Relaxed structures: Cu2ZnSiS4

In Cu2ZnSiS4, one Zn atom in 4 was replaced by Fe, Ni or Ge. All runs used one cell of 32 atoms, in which the atoms and the lattice relaxed.

Fe substituting for Zn in Cu2ZnSiS4 (Pmn21), 1 in 4, spin-polarized, relaxed in HSE06:
32
Lattice="0 6.4649 6.1488 0 -6.4714 6.1556 7.3803 -0.0033 6.1522" pbc="T T T"
Zn 0 -2.269 3.122
Cu 1.854 1.124 3.061
S 1.939 -1.088 3.833
S 0 2.082 4.066
Cu 1.83 -1.122 6.139
Cu 5.559 -1.119 6.136
Si 0 -4.336 6.198
Si 0 2.118 6.203
Zn 3.691 2.255 6.194
S 1.735 -5.381 6.911
S 0 -2.328 6.912
S 1.741 1.081 6.913
S 5.645 1.087 6.908
S 0 4.132 6.911
S 3.696 -2.079 7.133
Cu 1.862 1.105 9.215
Cu 5.526 1.121 9.214
Fe 0 -2.243 9.294
Si 3.709 -2.137 9.275
Si 3.672 4.332 9.272
S 3.694 -4.148 9.989
S 1.975 -1.097 9.985
S 5.442 -1.091 9.985
S 3.686 2.32 9.985
S 5.405 5.372 9.982
S 0 2.061 10.206
Cu 1.822 -1.122 12.288
Cu 5.551 -1.125 12.291
Zn 3.69 2.252 12.346
S 5.64 1.078 13.065
S 3.684 -2.082 13.285
Cu 5.518 1.102 15.367

Fe substituting for Zn in Cu2ZnSiS4 (Pmn21), 1 in 4, spin-polarized, relaxed in PBEsol:
32
Lattice="0 6.3345 6.0644 0 -6.3361 6.0661 7.2711 -0.0008 6.0652" pbc="T T T"
Cu 1.815 1.11 3.023
Zn 0 -2.205 3.07
S 1.892 -1.031 3.809
S 0 2.071 3.947
Cu 5.475 -1.092 6.029
Si 0 -4.236 6.118
Cu 1.785 -1.106 6.054
Si 0 2.081 6.105
Zn 3.636 2.199 6.102
S 1.733 -5.3 6.837
S 1.736 1.032 6.84
S 5.538 1.035 6.836
S 0 4.106 6.814
S 0 -2.226 6.872
S 3.64 -2.01 6.989
Si 3.638 -2.084 9.144
Cu 1.83 1.072 9.089
Cu 5.456 1.109 9.088
Si 3.633 4.251 9.144
Fe 0 -2.191 9.154
S 3.641 -4.115 9.842
S 3.63 2.22 9.841
S 5.4 5.27 9.849
S 1.871 -1.065 9.85
S 5.379 -1.031 9.875
S 0 2.011 10.031
Cu 1.796 -1.093 12.094
Cu 5.486 -1.107 12.119
Zn 3.635 2.198 12.168
S 5.535 1.031 12.905
S 3.631 -2.011 13.055
Cu 5.441 1.071 15.154

Fe substituting for Zn in Cu2ZnSiS4 (Pmn21), 1 in 4, spin-polarized, relaxed in r2SCAN:
32
Lattice="0 6.3894 6.1087 0 -6.3975 6.1172 7.3308 -0.0041 6.113" pbc="T T T"
Cu 1.834 1.114 3.043
Zn 0 -2.232 3.098
S 1.915 -1.059 3.827
S 0 2.067 4.014
Cu 1.812 -1.112 6.097
Cu 5.521 -1.103 6.085
Zn 3.666 2.219 6.149
Si 0 -4.281 6.163
Si 0 2.094 6.16
S 1.735 -5.334 6.885
S 0 -2.269 6.887
S 1.74 1.054 6.884
S 5.596 1.06 6.88
S 0 4.115 6.866
S 3.672 -2.044 7.067
Fe 0 -2.212 9.229
Si 3.68 -2.112 9.215
Cu 1.846 1.079 9.156
Cu 5.497 1.11 9.156
Si 3.651 4.282 9.211
S 3.671 -4.134 9.922
S 1.934 -1.082 9.931
S 5.416 -1.063 9.94
S 3.66 2.26 9.918
S 5.396 5.311 9.927
S 0 2.029 10.124
Cu 1.81 -1.107 12.198
Cu 5.519 -1.116 12.21
Zn 3.665 2.215 12.262
S 5.591 1.05 12.997
S 3.659 -2.048 13.18
Cu 5.485 1.075 15.269

Fe substituting for Zn in Cu2ZnSiS4 (Pmn21), 1 in 4, spin-polarized, relaxed in r2SCAN+rVV10:
32
Lattice="0 6.3601 6.0914 0 -6.3685 6.1002 7.3007 -0.0042 6.0958" pbc="T T T"
Cu 1.827 1.108 3.033
Zn 0 -2.22 3.088
S 1.904 -1.051 3.819
S 0 2.056 4
Si 0 -4.261 6.146
Cu 1.804 -1.108 6.079
Cu 5.499 -1.097 6.066
Si 0 2.084 6.143
Zn 3.651 2.206 6.131
S 0 4.102 6.849
S 1.731 -5.313 6.868
S 0 -2.253 6.873
S 1.737 1.045 6.867
S 5.57 1.051 6.864
S 3.657 -2.034 7.045
Cu 1.839 1.074 9.128
Cu 5.474 1.104 9.128
Fe 0 -2.2 9.204
Si 3.665 -2.102 9.189
Si 3.636 4.262 9.185
S 3.656 -4.121 9.897
S 1.922 -1.074 9.905
S 5.397 -1.055 9.914
S 3.645 2.244 9.892
S 5.379 5.29 9.901
S 0 2.018 10.094
Cu 1.802 -1.102 12.161
Cu 5.497 -1.112 12.174
Zn 3.65 2.202 12.227
S 5.564 1.041 12.963
S 3.644 -2.038 13.141
Cu 5.462 1.07 15.224

Ni substituting for Zn in Cu2ZnSiS4 (Pmn21), 1 in 4, spin-polarized, relaxed in HSE06:
32
Lattice="0 6.4479 6.1692 0 -6.4601 6.182 7.3252 -0.0061 6.1756" pbc="T T T"
Cu 1.816 1.138 3.073
Zn 0 -2.25 3.154
S 1.957 -1.066 3.847
S 0 2.114 4.12
Cu 1.837 -1.101 6.143
Si 0 -4.313 6.212
Cu 5.518 -1.111 6.152
Zn 3.662 2.258 6.212
Si 0 2.129 6.261
S 1.723 -5.363 6.946
S 0 -2.297 6.895
S 5.602 1.091 6.94
S 1.734 1.08 6.954
S 0 4.136 6.969
S 3.666 -2.072 7.171
Ni 0 -2.35 9.227
Cu 5.509 1.132 9.249
Si 3.643 -2.14 9.312
Cu 1.839 1.048 9.263
Si 3.683 4.314 9.306
S 3.676 -4.15 10.032
S 1.869 -1.155 10.024
S 5.368 -1.073 10.023
S 3.649 2.304 10.026
S 5.456 5.299 10.018
S 0 2.062 10.244
Cu 1.807 -1.117 12.327
Cu 5.489 -1.107 12.319
Zn 3.663 2.252 12.388
S 5.591 1.074 13.129
S 3.66 -2.078 13.346
Cu 5.487 1.042 15.438

Ni substituting for Zn in Cu2ZnSiS4 (Pmn21), 1 in 4, spin-polarized, relaxed in PBEsol:
32
Lattice="0 6.2946 6.0723 0 -6.31 6.0885 7.2392 -0.0077 6.0804" pbc="T T T"
Cu 1.772 1.122 3.037
Zn 0 -2.188 3.09
S 1.904 -1.015 3.816
S 0 2.113 3.98
Cu 5.44 -1.092 6.037
Si 0 -4.19 6.138
Cu 1.789 -1.098 6.052
Si 0 2.08 6.13
Zn 3.621 2.179 6.109
S 0 4.101 6.845
S 1.722 -5.27 6.87
S 0 -2.184 6.868
S 1.728 1.025 6.872
S 5.517 1.032 6.862
S 3.62 -2.003 7.013
Ni 0 -2.239 9.087
Cu 1.817 1.002 9.129
Cu 5.467 1.114 9.118
Si 3.589 -2.084 9.169
Si 3.65 4.218 9.161
S 3.636 -4.12 9.87
S 1.795 -1.13 9.881
S 5.335 -1.022 9.896
S 3.604 2.183 9.861
S 5.444 5.172 9.873
S 0 1.989 10.055
Cu 1.799 -1.1 12.117
Cu 5.45 -1.106 12.133
Zn 3.618 2.172 12.189
S 5.511 1.018 12.952
S 3.619 -2.011 13.093
Cu 5.423 0.994 15.21

Ni substituting for Zn in Cu2ZnSiS4 (Pmn21), 1 in 4, spin-polarized, relaxed in r2SCAN:
32
Lattice="0 6.3673 6.1284 0 -6.3771 6.1388 7.2792 -0.0049 6.1336" pbc="T T T"
Zn 0 -2.212 3.121
Cu 1.787 1.129 3.057
S 1.932 -1.037 3.837
S 0 2.104 4.062
Cu 1.816 -1.09 6.099
Cu 5.474 -1.095 6.097
Si 0 -4.248 6.175
Si 0 2.105 6.207
Zn 3.64 2.216 6.165
S 1.723 -5.309 6.916
S 0 -2.234 6.871
S 1.731 1.055 6.925
S 5.556 1.063 6.911
S 0 4.121 6.914
S 3.641 -2.034 7.1
Ni 0 -2.301 9.15
Si 3.612 -2.107 9.248
Cu 1.828 1.023 9.206
Cu 5.492 1.124 9.191
Si 3.667 4.265 9.243
S 3.655 -4.13 9.959
S 1.831 -1.135 9.97
S 5.347 -1.042 9.97
S 3.625 2.243 9.954
S 5.448 5.238 9.964
S 0 2.028 10.159
Cu 1.805 -1.1 12.231
Cu 5.463 -1.095 12.233
Zn 3.64 2.212 12.299
S 5.548 1.05 13.059
S 3.638 -2.039 13.233
Cu 5.451 1.018 15.34

Ni substituting for Zn in Cu2ZnSiS4 (Pmn21), 1 in 4, spin-polarized, relaxed in r2SCAN+rVV10:
32
Lattice="0 6.3345 6.1105 0 -6.3483 6.125 7.2504 -0.0069 6.1178" pbc="T T T"
Cu 1.779 1.128 3.045
Zn 0 -2.198 3.116
S 1.922 -1.028 3.828
S 0 2.087 4.055
Cu 1.813 -1.086 6.08
Cu 5.453 -1.092 6.078
Zn 3.624 2.202 6.146
Si 0 -4.227 6.16
Si 0 2.093 6.195
S 1.719 -5.288 6.902
S 0 -2.215 6.853
S 1.729 1.044 6.912
S 5.532 1.054 6.895
S 0 4.106 6.9
S 3.628 -2.026 7.08
Ni 0 -2.301 9.12
Si 3.598 -2.1 9.225
Cu 1.821 1.012 9.181
Cu 5.471 1.121 9.162
Si 3.653 4.241 9.218
S 3.642 -4.119 9.937
S 1.818 -1.133 9.946
S 5.328 -1.035 9.946
S 3.609 2.222 9.93
S 5.432 5.208 9.939
S 0 2.014 10.13
Cu 1.798 -1.099 12.196
Cu 5.437 -1.093 12.198
Zn 3.626 2.195 12.264
S 5.522 1.038 13.03
S 3.622 -2.032 13.198
Cu 5.429 1.005 15.299

Ge substituting for Zn in Cu2ZnSiS4 (Pmn21), 1 in 4, relaxed in HSE06:
32
Lattice="0 6.453 6.1703 0 -6.3761 6.0904 7.5944 0.0384 6.1304" pbc="T T T"
Zn 0 -2.293 3.054
Cu 1.898 1.163 3.075
S 1.89 -1.105 3.792
S 0 2.132 4.003
Si 0 -4.321 6.116
Cu 1.871 -1.108 6.124
Cu 5.679 -1.093 6.163
Si 0 2.153 6.158
Zn 3.808 2.264 6.19
S 0 -2.306 6.813
S 0 4.172 6.847
S 1.771 -5.292 6.856
S 1.763 1.125 6.856
S 5.824 1.122 6.896
S 3.791 -2.019 7.108
Cu 1.937 1.174 9.158
Cu 5.696 1.201 9.205
Si 3.925 -2.055 9.253
Ge 0 -1.881 9.308
Si 3.67 4.359 9.293
S 3.81 -4.078 9.924
S 5.704 -1.066 9.923
S 2.337 -0.938 10.042
S 3.784 2.336 9.964
S 0 2 10.139
S 5.257 5.477 10.082
Cu 1.916 -1.055 12.293
Cu 5.724 -1.07 12.254
Zn 3.787 2.303 12.321
S 5.832 1.163 12.987
S 3.803 -1.98 13.239
Cu 5.658 1.213 15.288

Ge substituting for Zn in Cu2ZnSiS4 (Pmn21), 1 in 4, relaxed in PBEsol:
32
Lattice="0 6.3277 6.1012 0 -6.2493 6.0191 7.4947 0.0392 6.0602" pbc="T T T"
Zn 0 -2.236 3.015
Cu 1.866 1.147 3.039
S 1.85 -1.048 3.774
S 0 2.069 3.925
Si 0 -4.236 6.038
Cu 1.849 -1.088 6.045
Cu 5.608 -1.073 6.1
Si 0 2.104 6.087
Zn 3.757 2.204 6.114
S 0 -2.209 6.711
S 1.772 -5.211 6.805
S 1.768 1.07 6.803
S 5.723 1.077 6.846
S 0 4.139 6.773
S 3.734 -1.961 6.991
Cu 1.907 1.156 9.045
Si 3.869 -2.014 9.146
Cu 5.629 1.186 9.099
Ge 0 -1.798 9.192
Si 3.626 4.275 9.187
S 3.753 -4.051 9.803
S 5.645 -1.009 9.834
S 3.742 2.238 9.844
S 2.289 -0.886 9.963
S 0 1.938 9.981
S 5.206 5.403 10.004
Cu 5.645 -1.049 12.106
Cu 1.887 -1.034 12.16
Zn 3.737 2.244 12.174
S 5.727 1.109 12.864
S 3.761 -1.922 13.051
Cu 5.588 1.195 15.105

Ge substituting for Zn in Cu2ZnSiS4 (Pmn21), 1 in 4, relaxed in r2SCAN:
32
Lattice="0 6.3906 6.1493 0 -6.3061 6.061 7.5369 0.0423 6.1051" pbc="T T T"
Zn 0 -2.26 3.037
Cu 1.876 1.157 3.061
S 1.869 -1.073 3.789
S 0 2.104 3.976
Si 0 -4.277 6.077
Cu 1.86 -1.089 6.088
Cu 5.635 -1.078 6.142
Si 0 2.132 6.135
Zn 3.779 2.234 6.165
S 0 -2.253 6.75
S 1.769 -5.247 6.843
S 1.765 1.099 6.847
S 0 4.159 6.827
S 5.767 1.102 6.887
S 3.755 -1.987 7.065
Cu 1.924 1.166 9.115
Si 3.888 -2.026 9.215
Ge 0 -1.832 9.238
Cu 5.661 1.199 9.166
Si 3.649 4.322 9.259
S 3.775 -4.057 9.881
S 5.668 -1.03 9.894
S 3.762 2.292 9.925
S 2.309 -0.904 10.028
S 0 1.97 10.074
S 5.228 5.444 10.072
Cu 1.902 -1.035 12.247
Cu 5.677 -1.047 12.193
Zn 3.758 2.276 12.27
S 5.772 1.141 12.953
S 3.782 -1.944 13.17
Cu 5.613 1.209 15.22

Ge substituting for Zn in Cu2ZnSiS4 (Pmn21), 1 in 4, relaxed in r2SCAN+rVV10:
32
Lattice="0 6.3581 6.134 0 -6.2627 6.0342 7.5147 0.0477 6.0841" pbc="T T T"
Zn 0 -2.249 3.023
Cu 1.865 1.158 3.056
S 1.855 -1.061 3.777
S 0 2.125 3.951
Si 0 -4.251 6.053
Cu 1.853 -1.081 6.065
Cu 5.618 -1.067 6.124
Si 0 2.131 6.108
Zn 3.768 2.22 6.146
S 0 -2.231 6.729
S 1.768 -5.213 6.821
S 1.76 1.096 6.821
S 0 4.15 6.81
S 5.747 1.097 6.871
S 3.742 -1.968 7.037
Cu 1.916 1.164 9.077
Cu 5.649 1.206 9.14
Si 3.883 -2.01 9.183
Ge 0 -1.766 9.195
Si 3.632 4.301 9.233
S 3.766 -4.036 9.844
S 5.659 -1.013 9.861
S 3.748 2.274 9.894
S 2.309 -0.892 9.999
S 0 1.955 10.039
S 5.206 5.418 10.049
Cu 5.661 -1.033 12.149
Cu 1.896 -1.02 12.208
Zn 3.746 2.267 12.23
S 5.755 1.143 12.905
S 3.773 -1.921 13.121
Cu 5.598 1.212 15.162
